Relaxed structures: WSTe

The S and Te atoms of WSTe were arranged in different patterns on the sites that they share. All patterns used one cell of 12 atoms with 8 of these sites, and the atoms and the lattice relaxed.

WSTe (P-3m1), P-3m1 order with 10% unlike pairs, relaxed in PBE+D3(BJ) (VASP):
{"group": "P-3m1", "cell": {"a": 3.321, "c": 12.978}, "sites": [["S", "2d", "1/3", "2/3", 0.3883], ["Te", "2d", "1/3", "2/3", 0.1256], ["W", "2d", "1/3", "2/3", 0.7263]]}

WSTe (P63mc), P3m1 order with 40% unlike pairs, relaxed in PBE+D3(BJ) (VASP):
{"group": "P6_3mc", "cell": {"a": 3.319, "c": 12.836}, "sites": [["S", "2b", "1/3", "2/3", 0.6228], ["Te", "2b", "1/3", "2/3", 0.8888], ["W", "2b", "1/3", "2/3", 0.2385]]}

WSTe (P-6m2), P3m1 order with 30% unlike pairs, relaxed in PBE+D3(BJ) (VASP):
{"group": "P-6m2", "cell": {"a": 3.312, "c": 12.966}, "sites": [["S", "2g", 0, 0, 0.1175], ["Te", "2i", "2/3", "1/3", 0.3529], ["W", "1b", 0, 0, 0.5], ["W", "1e", "2/3", "1/3", 0]]}

WSTe (P-3m1), P-3m1 order with 15% unlike pairs, relaxed in PBE+D3(BJ) (VASP):
{"group": "P-3m1", "cell": {"a": 3.313, "c": 25.972}, "sites": [["S", "2d", "1/3", "2/3", 0.3264], ["S", "2d", "1/3", "2/3", 0.4436], ["Te", "2d", "1/3", "2/3", 0.7912], ["Te", "2d", "1/3", "2/3", 0.938], ["W", "2d", "1/3", "2/3", 0.1354], ["W", "2d", "1/3", "2/3", 0.615]]}
